Relaxed structures: Ga8Se7S

In Ga8Se7S, every Ga atom was replaced by Al or In. Each began in the structure of Ga8Se7S, and the atoms and the lattice relaxed within its symmetry.

Al8Se7S (Cm), held on the lattice of Ga8Se7S, relaxed in PBE+D3(BJ):
{"group": "Cm", "cell": {"a": 32.257, "b": 3.755, "c": 6.49, "beta": 101.6}, "sites": [["Al", "2a", 0.0415, 0, 0.049], ["Al", "2a", 0.0418, 0.5, 0.5341], ["Al", "2a", 0.2091, 0.5, 0.0437], ["Al", "2a", 0.2091, 0, 0.5416], ["Al", "2a", 0.2898, 0.5, 0.1241], ["Al", "2a", 0.2899, 0, 0.6224], ["Al", "2a", 0.4608, 0.5, 0.9628], ["Al", "2a", 0.4609, 0, 0.4577], ["S", "2a", 0.0733, 0, 0.4069], ["Se", "2a", 0.0772, 0.5, 0.9102], ["Se", "2a", 0.1722, 0.5, 0.34], ["Se", "2a", 0.1728, 0, 0.8393], ["Se", "2a", 0.3262, 0, 0.9929], ["Se", "2a", 0.3267, 0.5, 0.4938], ["Se", "2a", 0.4237, 0.5, 0.2575], ["Se", "2a", 0.4249, 0, 0.7572]]}
